Crystal record: Nb3TaC3 (Cmcm)

This crystal was built from Ti3VC3 (Cmcm) by replacing V by Ta, then replacing Ti by Nb.

We optimised the atoms and lattice with plane-wave r2SCAN in our DFT code, keeping the symmetry. For comparison we relaxed it with the hybrid HSE06 (our DFT code), the machine-learned potential PET-OMAD-S and the hybrid HSEsol (our DFT code).

Computing times, on virtual CPUs of a shared AMD EPYC server
Method | k-points | One run
r2SCAN (our DFT code) | 5×5×7 | 70 s on 1 CPU
r2SCAN (VASP) | 5×5×7 | not given
r2SCAN+SOC (our DFT code) | 5×5×7 | 90 s on 2 CPUs
MS0 (VASP) | 5×5×7 | not given
HSE06 (our DFT code) | 5×5×7 | 76 s on 6 CPUs
HSEsol (our DFT code) | 5×5×7 | 76 s on 6 CPUs
PET-OMAD-S | n/a | under 1 s on 1 CPU
PBEsol+DMFT (w2dynamics) | 8×6×6 | not given
One run is the wall time to compute the 14-atom cell from scratch, at fixed geometry with those k-points, plus any analysis of its bands, orbitals and charges, which differs between methods. DMFT's k-points and times are for primitive cells, which can have fewer atoms, and one run covers its bands and all the iterations of its loop.

The formation energy's elemental references include diamond-cubic C. HSE06 tends to make a metal's bands too wide and its moments too large, so a GGA is often nearer to measurement. HSEsol tends to make a metal's bands too wide and its moments too large, so a GGA is often nearer to measurement. HSEsol is HSE06's screened hybrid on PBEsol in place of PBE. The density of states is a broadened average over interpolated bands, and can be 20% or more from the value at the Fermi level itself.

Property | r2SCAN | HSE06 | PET-OMAD-S | HSEsol
Formation energy (eV/atom) | −0.652 | −0.677 | −0.635 | n/a
Volume per atom (Å³) | 12.51 | 12.32 | 12.28 | 12.14
Bulk modulus (GPa) | n/a | n/a | 251 | n/a
Density of states within 0.4 eV of E_F (states/eV per atom) | 0.43 | 0.36 | n/a | 0.36

It has no band gap in r2SCAN, and the states at the Fermi level are mainly Nb d and Ta d. It has none in HSE06 or HSEsol either. Dynamical mean-field theory (PBEsol+DMFT in w2dynamics; U = 3 eV and J = 0.48 eV on Nb d) describes the paramagnet at 600 K. Such results depend on U and J. The paramagnet is a Fermi liquid. It has a mass enhancement of 1.0 and no large unscreened d moment.

At 0 K, PET-OMAD-S finds no imaginary vibration in a supercell of 28 atoms.

data_Nb3TaC3
_symmetry_space_group_name_H-M 'Cmcm'
_symmetry_Int_Tables_number 63
_cell_length_a 8.909
_cell_length_b 8.783
_cell_length_c 4.476
_cell_angle_alpha 90
_cell_angle_beta 90
_cell_angle_gamma 90
loop_
_atom_site_label
_atom_site_fract_x
_atom_site_fract_y
_atom_site_fract_z
C1 0 0.1289 0.25
C2 0.2479 0.3748 0.25
Nb1 0 0.1214 0.75
Nb2 0.2411 0.1264 0.25
Ta1 0 0.3828 0.25